Relaxed structures: Ca4Sb2O

In Ca4Sb2O, every Ca atom was replaced by Sr, Cd or Ba. Each began in the structure of Ca4Sb2O, and the atoms and the lattice relaxed within its symmetry.

Ca4Sb2O (I4/mmm), relaxed in RPBE (SIESTA):
{"group": "I4/mmm", "cell": {"a": 4.755, "c": 16.549}, "sites": [["Ca", "4c", 0, 0.5, 0], ["Ca", "4e", 0, 0, 0.335], ["O", "2b", 0, 0, 0.5], ["Sb", "4e", 0, 0, 0.1394]]}

Sr4Sb2O (I4/mmm), relaxed in RPBE (SIESTA):
{"group": "I4/mmm", "cell": {"a": 5.047, "c": 17.552}, "sites": [["O", "2b", 0, 0, 0.5], ["Sb", "4e", 0, 0, 0.138], ["Sr", "4c", 0, 0.5, 0], ["Sr", "4e", 0, 0, 0.3315]]}

Cd4Sb2O (I4/mmm), unstable to distortion according to a learned potential, relaxed in PBEsol (VASP):
{"group": "I4/mmm", "cell": {"a": 4.695, "c": 14.185}, "sites": [["Cd", "4c", 0, 0.5, 0], ["Cd", "4e", 0, 0, 0.3365], ["O", "2b", 0, 0, 0.5], ["Sb", "4e", 0, 0, 0.1403]]}

Cd4Sb2O (I4/mmm), unstable to distortion according to a learned potential, relaxed in r2SCAN (VASP):
{"group": "I4/mmm", "cell": {"a": 4.76, "c": 14.188}, "sites": [["Cd", "4c", 0, 0.5, 0], ["Cd", "4e", 0, 0, 0.3366], ["O", "2b", 0, 0, 0.5], ["Sb", "4e", 0, 0, 0.1401]]}

Cd4Sb2O (I4/mmm), unstable to distortion according to a learned potential, relaxed in RPBE (SIESTA):
{"group": "I4/mmm", "cell": {"a": 4.773, "c": 14.609}, "sites": [["Cd", "4c", 0, 0.5, 0], ["Cd", "4e", 0, 0, 0.3382], ["O", "2b", 0, 0, 0.5], ["Sb", "4e", 0, 0, 0.1418]]}

Ba4Sb2O (I4/mmm), relaxed in PBEsol (VASP):
{"group": "I4/mmm", "cell": {"a": 5.205, "c": 18.078}, "sites": [["Ba", "4c", 0, 0.5, 0], ["Ba", "4e", 0, 0, 0.3295], ["O", "2b", 0, 0, 0.5], ["Sb", "4e", 0, 0, 0.1376]]}

Ba4Sb2O (I4/mmm), relaxed in RPBE (SIESTA):
{"group": "I4/mmm", "cell": {"a": 5.335, "c": 18.662}, "sites": [["Ba", "4c", 0, 0.5, 0], ["Ba", "4e", 0, 0, 0.3285], ["O", "2b", 0, 0, 0.5], ["Sb", "4e", 0, 0, 0.1373]]}

Sr4Sb2O (I4/mmm), held on the lattice of Ca4Sb2O, relaxed in PBEsol (VASP):
{"group": "I4/mmm", "cell": {"a": 4.649, "c": 16.138}, "sites": [["O", "2b", 0, 0, 0.5], ["Sb", "4e", 0, 0, 0.1405], ["Sr", "4c", 0, 0.5, 0], ["Sr", "4e", 0, 0, 0.332]]}

Sr4Sb2O (I4/mmm), held on the lattice of Ca4Sb2O, relaxed in r2SCAN (VASP):
{"group": "I4/mmm", "cell": {"a": 4.697, "c": 16.297}, "sites": [["O", "2b", 0, 0, 0.5], ["Sb", "4e", 0, 0, 0.1403], ["Sr", "4c", 0, 0.5, 0], ["Sr", "4e", 0, 0, 0.3318]]}

Sr4Sb2O (I4/mmm), held on the lattice of Ca4Sb2O, relaxed in RPBE (SIESTA):
{"group": "I4/mmm", "cell": {"a": 4.756, "c": 16.546}, "sites": [["O", "2b", 0, 0, 0.5], ["Sb", "4e", 0, 0, 0.1402], ["Sr", "4c", 0, 0.5, 0], ["Sr", "4e", 0, 0, 0.3316]]}
